Relaxed structures: KNa2Sb

Biaxial strain was applied to KNa2Sb in the (001) plane. Positive strain is tensile. Indices refer to the conventional cell of the ordered crystal (Fm-3m). The atoms and the rest of the lattice relaxed, so that the only stress is the imposed one.

KNa2Sb (Fm-3m), -1.6% biaxial strain in the (001) plane, relaxed in PBEsol (VASP):
{"group": "I4/mmm", "cell": {"a": 5.348, "c": 7.798}, "sites": [["K", "2b", 0, 0, 0.5], ["Na", "4d", 0, 0.5, 0.25], ["Sb", "2a", 0, 0, 0]]}

KNa2Sb (Fm-3m), -1.6% biaxial strain in the (001) plane, relaxed in LDA (GPAW):
{"group": "I4/mmm", "cell": {"a": 5.229, "c": 7.624}, "sites": [["K", "2b", 0, 0, 0.5], ["Na", "4d", 0, 0.5, 0.25], ["Sb", "2a", 0, 0, 0]]}

KNa2Sb (Fm-3m), -0.8% biaxial strain in the (001) plane, relaxed in PBEsol (VASP):
{"group": "I4/mmm", "cell": {"a": 5.392, "c": 7.741}, "sites": [["K", "2b", 0, 0, 0.5], ["Na", "4d", 0, 0.5, 0.25], ["Sb", "2a", 0, 0, 0]]}

KNa2Sb (Fm-3m), -0.8% biaxial strain in the (001) plane, relaxed in LDA (GPAW):
{"group": "I4/mmm", "cell": {"a": 5.271, "c": 7.568}, "sites": [["K", "2b", 0, 0, 0.5], ["Na", "4d", 0, 0.5, 0.25], ["Sb", "2a", 0, 0, 0]]}

KNa2Sb (Fm-3m), +0.8% biaxial strain in the (001) plane, relaxed in PBEsol (VASP):
{"group": "I4/mmm", "cell": {"a": 5.479, "c": 7.635}, "sites": [["K", "2b", 0, 0, 0.5], ["Na", "4d", 0, 0.5, 0.25], ["Sb", "2a", 0, 0, 0]]}

KNa2Sb (Fm-3m), +0.8% biaxial strain in the (001) plane, relaxed in LDA (GPAW):
{"group": "I4/mmm", "cell": {"a": 5.356, "c": 7.465}, "sites": [["K", "2b", 0, 0, 0.5], ["Na", "4d", 0, 0.5, 0.25], ["Sb", "2a", 0, 0, 0]]}

KNa2Sb (Fm-3m), +1.6% biaxial strain in the (001) plane, relaxed in PBEsol (VASP):
{"group": "I4/mmm", "cell": {"a": 5.522, "c": 7.586}, "sites": [["K", "2b", 0, 0, 0.5], ["Na", "4d", 0, 0.5, 0.25], ["Sb", "2a", 0, 0, 0]]}

KNa2Sb (Fm-3m), +1.6% biaxial strain in the (001) plane, relaxed in LDA (GPAW):
{"group": "I4/mmm", "cell": {"a": 5.399, "c": 7.418}, "sites": [["K", "2b", 0, 0, 0.5], ["Na", "4d", 0, 0.5, 0.25], ["Sb", "2a", 0, 0, 0]]}

KNa2Sb (Fm-3m), +1.6% biaxial strain in the (001) plane, other dimensions held, relaxed in PBEsol (VASP):
{"group": "I4/mmm", "cell": {"a": 5.522, "c": 7.686}, "sites": [["K", "2b", 0, 0, 0.5], ["Na", "4d", 0, 0.5, 0.25], ["Sb", "2a", 0, 0, 0]]}

KNa2Sb (Fm-3m), +1.6% biaxial strain in the (001) plane, other dimensions held, relaxed in LDA (GPAW):
{"group": "I4/mmm", "cell": {"a": 5.399, "c": 7.515}, "sites": [["K", "2b", 0, 0, 0.5], ["Na", "4d", 0, 0.5, 0.25], ["Sb", "2a", 0, 0, 0]]}
